Magnetic moments of Ba2FeInF9 (P21)

The starting structure is that of Ba2CuAlF9 (P21), with Cu replaced by Fe, and Al replaced by In.

VASP relaxed the atoms and the lattice in PBE+U, with PBE PAW potentials (F, Fe_pv, In_d, Ba_sv_GW), a 520 eV cutoff, Gaussian smearing of 0.05 eV, U = 5.3 eV on Fe d and 4×3×3 k-points along the computed cell's own vectors. The spins are collinear and spin–orbit coupling is left out, so no moment has an orbital part. An atom's moment is the part within a sphere round it, so the atoms' moments needn't add up to the cell's. In a test, such moments on V to Ni lay typically 0.2 to 0.4 μB from measured ordered moments. In a test, a search of spin orders like the one below ended with antiparallel spins for three in four known antiferromagnets, and with parallel ones for seven in eight ferromagnets.

Computing times, on virtual CPUs of a shared Intel Xeon server
Method | k-points | Work | Runs | Total CPU time
PBE+U (VASP) | 4×3×3 | 1 cell of 26 atoms, relaxed | 5 | 12 h
A total includes any relaxation, mostly from another method's geometry, and further runs for band edges, spin states, other properties or references, whose cells and meshes can differ.

The PBE+U formation energy is against the pure elements, each relaxed by the same method but with no U on Fe. It includes the fitted corrections of Wang et al. (2021) that the Materials Project uses: −0.462 eV for each F and −2.256 eV for each Fe. In a test on known compounds, such values lay typically 0.05 eV per atom from measured enthalpies, and over 0.18 in one case of ten. It doesn't show whether the crystal is stable against other compounds.

Property | Method and value
Net spin moment of the 26-atom cell | PBE+U gives 8.00 μB
Formation energy | PBE+U gives −3.423 eV/atom
Volume | PBE+U gives 16.77 Å³ per atom

In PBE+U the state given has parallel spins, and a gap at the computed k-points. Its spins started with sizes of 5 μB on Fe. The crystal was first relaxed from a start with parallel spins, and one other pattern of signs was then tried at that geometry. The first state is the one given. The other had antiparallel spins that cancel, and lay within 1 meV per atom of Fe of it, above or below. So small a difference leaves the true order open. The relaxation kept the symmetry of the atoms and their starting spins. Any distortions of under 0.02 Å were then averaged out.

The crystal is monoclinic, P21 (No. 4), with a = 6.009 Å, b = 7.930 Å, c = 9.162 Å, β = 92.9°. These and the sites are of the conventional cell, and the computed one has 26 atoms.

Element | Site | Position | Spin moment in PBE+U (μB)
F | 2a | 0.0455, 0.8711, 0.1628 | 0.02
F | 2a | 0.0081, 0.7181, 0.6983 | 0.00
F | 2a | 0.4451, 0.2666, 0.8039 | 0.02
F | 2a | 0.5247, 0.1505, 0.2824 | 0.00
F | 2a | 0.1278, 0.5244, 0.0959 | 0.04
F | 2a | 0.2559, 0.8175, 0.4520 | 0.01
F | 2a | 0.0720, 0.0792, 0.6292 | 0.01
F | 2a | 0.6339, 0.4173, 0.0963 | 0.00
F | 2a | 0.4177, 0.4942, 0.3766 | 0.02
Fe | 2a | 0.2478, 0.6802, 0.2489 | 3.78
In | 2a | 0.7116, 0.3751, 0.3154 | 0.00
Ba | 2a | 0.2193, 0.1891, 0.0474 | 0.00
Ba | 2a | 0.1928, 0.4168, 0.6096 | 0.00